CaVCl5 (C2/c)

This crystal was modelled from CaTiCl5 (C2/c; itself made from CaTiF5 by substitution) by replacing Ti by V.

Method
Quantum ESPRESSO relaxed the cell in PBEsol, with GBRV 1.5 ultrasoft PBEsol pseudopotentials, cutoffs of 45 Ry for the orbitals and 360 Ry for the density, and Gaussian smearing of 0.1 eV. A copy was also relaxed with the machine-learned potential PET-OMat-S.

Computing times, on virtual CPUs of a shared server
Method | k-points | One run
PBEsol (Quantum ESPRESSO) | 5×5×4 | 3.4 min on 16 CPUs
PET-OMat-S | n/a | under 1 s on 1 CPU
One run is the wall time to compute the 14-atom cell from scratch, at fixed geometry with those k-points, plus any analysis of its bands, orbitals and charges, which differs between methods.

A machine-learned potential finds that this structure, once disturbed, distorts and gains at least 8 meV per atom. The density of states is a broadened average over interpolated bands, and can be 20% or more from the value at the Fermi level itself. The orbitals' densities at the program's own Fermi level add up to more than the PBEsol density of states. Two such values in three are over 10% too low, and some by half. PBEsol often misses the gap of magnetic compounds like this one. The spins were started parallel, and another order may lie lower.

Structure
The crystal is monoclinic (C2/c). Its primitive cell in extended XYZ format, in Å:
14
Lattice="-2.1894 -3.8665 -4.9487 -2.1894 3.8665 -4.9487 9.0973 0 0.0191" pbc="T T T"
Cl 0.126 0.416 -2.264
Cl 0.044 0.416 -7.624
Cl 4.593 -0.416 -7.615
Cl 4.674 -0.416 -2.254
Cl 0.085 3.222 -4.944
Cl 4.634 -3.222 -4.934
Cl 2.73 1.56 -4.539
Cl 6.537 1.56 -5.329
Cl 1.988 -1.56 -5.339
Cl -1.818 -1.56 -4.549
Ca 0.085 0.415 -4.944
Ca 4.634 -0.415 -4.934
V 0 0 0
V 4.549 0 0.01

Properties
Formation energy (eV/atom): PBEsol gives −1.715, PET-OMat-S gives −1.847
Spin moment per atom (μB): PBEsol gives 0.29
Volume per atom (Å³): PBEsol gives 24.84, PET-OMat-S gives 26.59
Density of states within 0.4 eV of E_F (states/eV per atom): PBEsol gives 0.44

It has no band gap in PBEsol, and the states at the Fermi level are mainly V d and Cl p.

Stability
At 0 K, PET-OMat-S finds it unstable, with imaginary vibration at the zone centre (down to 54i cm⁻¹).